Relaxed structures: Zn4Si3GeN8

In Zn4Si3GeN8, one N atom in 16 (site 6 of 8) was replaced by C or O. All runs used one cell of 32 atoms, in which the atoms and the lattice relaxed.

C substituting for N (site 6 of 8) in Zn4Si3GeN8 (P1), 1 in 16, spin-polarized, relaxed in r2SCAN (VASP):
32
Lattice="-5.2795 -0.0168 -5.1002 5.2853 0.0392 -5.1063 -0.0303 -6.3092 -5.0893" pbc="T T T"
C 0.249 -5.657 -13.544
Zn -0.375 -3.891 -12.719
N -3.252 -5.432 -10.735
N 2.031 -5.413 -10.676
N -0.49 -4.086 -10.681
Si 0.356 -5.541 -10.195
Ge -2.272 -3.95 -10.19
Ge 3.016 -3.914 -10.189
Zn 0.425 -2.305 -10.194
N 0.251 -5.692 -8.451
N -2.354 -3.783 -8.336
N 2.956 -3.757 -8.331
N 0.572 -2.186 -8.135
N -2.083 -0.981 -8.134
Zn 2.165 -5.522 -7.67
Zn -0.428 -3.931 -7.671
Zn -3.13 -5.505 -7.606
Si -3.053 -2.351 -7.636
Si 2.25 -2.317 -7.634
Si -0.412 -0.815 -7.619
N -2.999 -2.47 -5.893
N 2.308 -2.434 -5.896
N -0.325 -0.63 -5.87
N -0.506 -4.086 -5.639
Si 0.352 -5.535 -5.158
Zn 0.436 -2.349 -5.093
Zn -2.208 -0.795 -5.092
Zn 3.11 -0.772 -5.085
N 0.558 -2.17 -3.05
N -2.096 -0.959 -3.046
Si -0.404 -0.781 -2.576
N -0.323 -0.618 -0.841

C substituting for N (site 6 of 8) in Zn4Si3GeN8 (P1), 1 in 16, spin-polarized, relaxed in PBEsol (VASP):
32
Lattice="-5.2799 -0.0182 -5.0992 5.2862 0.0381 -5.1059 -0.0303 -6.2931 -5.0901" pbc="T T T"
C 0.259 -5.632 -13.534
Zn -0.378 -3.888 -12.721
N -3.243 -5.425 -10.742
N 2.04 -5.406 -10.685
N -0.485 -4.066 -10.689
Si 0.361 -5.526 -10.197
Ge -2.267 -3.942 -10.189
Ge 3.022 -3.907 -10.19
Zn 0.427 -2.301 -10.19
N 0.259 -5.668 -8.445
N -2.347 -3.785 -8.332
N 2.961 -3.759 -8.328
N 0.565 -2.191 -8.143
N -2.09 -0.972 -8.142
Zn 2.163 -5.511 -7.666
Zn -0.431 -3.923 -7.667
Zn -3.14 -5.495 -7.609
Si -3.056 -2.348 -7.636
Si 2.246 -2.313 -7.634
Si -0.414 -0.808 -7.621
N -3.004 -2.459 -5.887
N 2.302 -2.423 -5.889
N -0.331 -0.637 -5.863
N -0.501 -4.067 -5.645
Si 0.357 -5.521 -5.151
Zn 0.436 -2.342 -5.091
Zn -2.208 -0.795 -5.089
Zn 3.113 -0.771 -5.081
N 0.551 -2.174 -3.057
N -2.102 -0.949 -3.055
Si -0.407 -0.779 -2.576
N -0.327 -0.625 -0.833

O substituting for N (site 6 of 8) in Zn4Si3GeN8 (P1), 1 in 16, relaxed in r2SCAN (VASP):
32
Lattice="-5.3119 -0.0273 -5.1034 5.2994 -0.0048 -5.0903 -0.0195 -6.3629 -5.1168" pbc="T T T"
O 0.16 -5.892 -13.677
Zn -0.449 -3.899 -12.712
N -3.291 -5.512 -10.695
N 2.041 -5.493 -10.685
N -0.507 -4.155 -10.703
Si 0.362 -5.598 -10.229
Ge -2.297 -4.013 -10.186
Ge 3.019 -3.992 -10.169
Zn 0.428 -2.389 -10.199
N 0.252 -5.751 -8.48
N -2.382 -3.839 -8.329
N 2.943 -3.819 -8.312
N 0.577 -2.205 -8.144
N -2.083 -1.018 -8.14
Zn 2.171 -5.598 -7.664
Zn -0.428 -3.983 -7.672
Zn -3.046 -5.595 -7.609
Si -3.062 -2.391 -7.635
Si 2.25 -2.367 -7.629
Si -0.423 -0.872 -7.65
N -2.997 -2.495 -5.895
N 2.305 -2.487 -5.893
N -0.314 -0.611 -5.932
N -0.497 -4.15 -5.597
Si 0.346 -5.609 -5.192
Zn 0.436 -2.366 -5.105
Zn -2.206 -0.817 -5.101
Zn 3.091 -0.821 -5.085
N 0.585 -2.171 -3.057
N -2.077 -0.985 -3.051
Si -0.391 -0.792 -2.579
N -0.326 -0.629 -0.83

O substituting for N (site 6 of 8) in Zn4Si3GeN8 (P1), 1 in 16, relaxed in PBEsol (VASP):
32
Lattice="-5.3122 -0.0241 -5.1057 5.3011 -0.0041 -5.094 -0.0174 -6.339 -5.1174" pbc="T T T"
O 0.174 -5.842 -13.669
Zn -0.452 -3.885 -12.715
N -3.28 -5.494 -10.71
N 2.051 -5.477 -10.699
N -0.501 -4.13 -10.715
Si 0.369 -5.576 -10.232
Ge -2.29 -3.995 -10.191
Ge 3.025 -3.975 -10.175
Zn 0.43 -2.378 -10.202
N 0.264 -5.718 -8.475
N -2.373 -3.833 -8.331
N 2.952 -3.814 -8.315
N 0.571 -2.203 -8.158
N -2.09 -1 -8.152
Zn 2.17 -5.576 -7.663
Zn -0.428 -3.964 -7.672
Si -0.425 -0.862 -7.651
Zn -3.044 -5.574 -7.609
Si -3.065 -2.381 -7.639
Si 2.248 -2.358 -7.634
N -3.002 -2.478 -5.892
N 2.302 -2.472 -5.89
N -0.32 -0.62 -5.924
N 4.969 -0.641 -5.918
N -0.493 -4.121 -5.61
Si 0.352 -5.584 -5.195
Zn 0.438 -2.358 -5.106
Zn -2.204 -0.814 -5.098
Zn 3.095 -0.816 -5.084
N 0.578 -2.177 -3.067
N -2.084 -0.972 -3.06
Si -0.393 -0.79 -2.581
